Relaxed structures: TaS2

Sheets with different numbers of (0001) layers were taken from layered TaS2, stacked as in the bulk. Each sheet stands free in vacuum, and its atoms and in-plane lattice relaxed.

A sheet of TaS2 (P-3m1), 3 layers, relaxed in rev-vdW-DF2 (Quantum ESPRESSO):
9
Lattice="3.3542 0 0 -1.6771 2.9048 0 0 0 27.8864" pbc="T T F"
S 0 1.937 6.49
Ta 0 0 8.034
S 1.677 0.968 9.572
S 0 1.937 12.401
Ta 0 0 13.943
S 1.677 0.968 15.485
S 0 1.937 18.315
Ta 0 0 19.853
S 1.677 0.968 21.396

A sheet of TaS2 (P-3m1), 5 layers, relaxed in rev-vdW-DF2 (Quantum ESPRESSO):
15
Lattice="3.3535 0 0 -1.6767 2.9042 0 0 0 39.6841" pbc="T T F"
S 0 1.936 6.471
Ta 0 0 8.015
S 1.677 0.968 9.554
S 0 1.936 12.388
Ta 0 0 13.931
S 1.677 0.968 15.473
S 0 1.936 18.3
Ta 0 0 19.842
S 1.677 0.968 21.385
S 0 1.936 24.211
Ta 0 0 25.753
S 1.677 0.968 27.296
S 0 1.936 30.13
Ta 0 0 31.669
S 1.677 0.968 33.213
